Relaxed structures: In3Al3N4P2

The amount of Ge in In3Al3N4P2 was varied, by putting it in place of one Al atom (next to 3 N) in cells of 36 and 24 atoms. In each cell the atoms and the lattice relaxed.

In3Al3N4P2 (P3m1), relaxed in r2SCAN (VASP):
{"group": "P3m1", "cell": {"a": 3.522, "c": 17.839}, "sites": [["Al", "1b", "1/3", "2/3", 0.3112], ["Al", "1b", "1/3", "2/3", 0.6673], ["Al", "1c", "2/3", "1/3", 0.8541], ["In", "1b", "1/3", "2/3", 0], ["In", "1c", "2/3", "1/3", 0.1616], ["In", "1c", "2/3", "1/3", 0.5172], ["N", "1b", "1/3", "2/3", 0.1218], ["N", "1c", "2/3", "1/3", 0.2858], ["N", "1c", "2/3", "1/3", 0.6394], ["N", "1c", "2/3", "1/3", 0.9592], ["P", "1b", "1/3", "2/3", 0.4439], ["P", "1b", "1/3", "2/3", 0.7985]]}

In3Al3N4P2 (P3m1), relaxed in PBE (Quantum ESPRESSO):
{"group": "P3m1", "cell": {"a": 3.545, "c": 17.988}, "sites": [["Al", "1b", "1/3", "2/3", 0.3106], ["Al", "1b", "1/3", "2/3", 0.6673], ["Al", "1c", "2/3", "1/3", 0.8542], ["In", "1b", "1/3", "2/3", 0], ["In", "1c", "2/3", "1/3", 0.1614], ["In", "1c", "2/3", "1/3", 0.5179], ["N", "1b", "1/3", "2/3", 0.1217], ["N", "1c", "2/3", "1/3", 0.2857], ["N", "1c", "2/3", "1/3", 0.6396], ["N", "1c", "2/3", "1/3", 0.9594], ["P", "1b", "1/3", "2/3", 0.4436], ["P", "1b", "1/3", "2/3", 0.7985]]}

Ge substituting for Al (next to 3 N) in In3Al3N4P2 (P3m1), 11.1% Ge, relaxed in r2SCAN (VASP):
{"group": "P31m", "cell": {"a": 6.134, "c": 17.885}, "sites": [["Al", "1a", 0, 0, 0.332], ["Al", "2b", "1/3", "2/3", 0.3312], ["Al", "2b", "1/3", "2/3", 0.694], ["Al", "3c", 0, 0.6684, 0.1448], ["Ge", "1a", 0, 0, 0.6943], ["In", "1a", 0, 0, 0.9966], ["In", "2b", "1/3", "2/3", 0], ["In", "3c", 0, 0.6608, 0.837], ["In", "3c", 0, 0.6655, 0.4811], ["N", "1a", 0, 0, 0.8752], ["N", "2b", "1/3", "2/3", 0.8808], ["N", "3c", 0, 0.5955, 0.7174], ["N", "3c", 0, 0.6665, 0.359], ["N", "3c", 0, 0.6691, 0.0406], ["P", "1a", 0, 0, 0.2015], ["P", "1a", 0, 0, 0.5567], ["P", "2b", "1/3", "2/3", 0.2003], ["P", "2b", "1/3", "2/3", 0.5557]]}

Ge substituting for Al (next to 3 N) in In3Al3N4P2 (P3m1), 11.1% Ge, relaxed in PBE (Quantum ESPRESSO):
{"group": "P31m", "cell": {"a": 6.173, "c": 18.042}, "sites": [["Al", "1a", 0, 0, 0.3323], ["Al", "2b", "1/3", "2/3", 0.3312], ["Al", "2b", "1/3", "2/3", 0.6945], ["Al", "3c", 0, 0.6685, 0.1447], ["Ge", "1a", 0, 0, 0.6942], ["In", "1a", 0, 0, 0.9966], ["In", "2b", "1/3", "2/3", 0.0001], ["In", "3c", 0, 0.6605, 0.8374], ["In", "3c", 0, 0.6648, 0.4805], ["N", "1a", 0, 0, 0.8752], ["N", "2b", "1/3", "2/3", 0.881], ["N", "3c", 0, 0.5992, 0.7177], ["N", "3c", 0, 0.6659, 0.3586], ["N", "3c", 0, 0.6692, 0.0404], ["P", "1a", 0, 0, 0.2017], ["P", "1a", 0, 0, 0.556], ["P", "2b", "1/3", "2/3", 0.2002], ["P", "2b", "1/3", "2/3", 0.5562]]}

Ge substituting for Al (next to 3 N) in In3Al3N4P2 (P3m1), 16.7% Ge, relaxed in r2SCAN (VASP):
24
Lattice="3.5516 0 0 -1.7758 3.0758 0 0 0 35.5773" pbc="T T T"
N 0 2.051 2.14
In 1.776 1.025 2.849
N 1.776 1.025 5.079
Ge 0 2.051 5.563
P 0 2.051 7.916
In 1.776 1.025 9.218
N 1.776 1.025 11.406
Al 0 2.051 11.887
P 0 2.051 14.233
Al 1.776 1.025 15.208
N 1.776 1.025 17.086
In 0 2.051 17.792
N 0 2.051 19.966
In 1.776 1.025 20.656
N 1.776 1.025 22.868
Al 0 2.051 23.316
P 0 2.051 25.682
In 1.776 1.025 26.972
N 1.776 1.025 29.151
Al 0 2.051 29.642
P 0 2.051 31.985
Al 1.776 1.025 32.963
N 1.776 1.025 34.838
In 0 2.051 35.549

Ge substituting for Al (next to 3 N) in In3Al3N4P2 (P3m1), 16.7% Ge, relaxed in PBE (Quantum ESPRESSO):
24
Lattice="3.5758 0 0 -1.7879 3.0967 0 0 0 35.9123" pbc="T T T"
N 0 2.064 2.14
In 1.788 1.032 2.854
N 1.788 1.032 5.105
Ge 0 2.064 5.603
P 0 2.064 8.005
In 1.788 1.032 9.338
N 1.788 1.032 11.537
Al 0 2.064 12.018
P 0 2.064 14.383
Al 1.788 1.032 15.364
N 1.788 1.032 17.262
In 0 2.064 17.968
N 0 2.064 20.161
In 1.788 1.032 20.854
N 1.788 1.032 23.084
Al 0 2.064 23.529
P 0 2.064 25.917
In 1.788 1.032 27.231
N 1.788 1.032 29.42
Al 0 2.064 29.914
P 0 2.064 32.274
Al 1.788 1.032 33.259
N 1.788 1.032 35.152
In 0 2.064 35.867
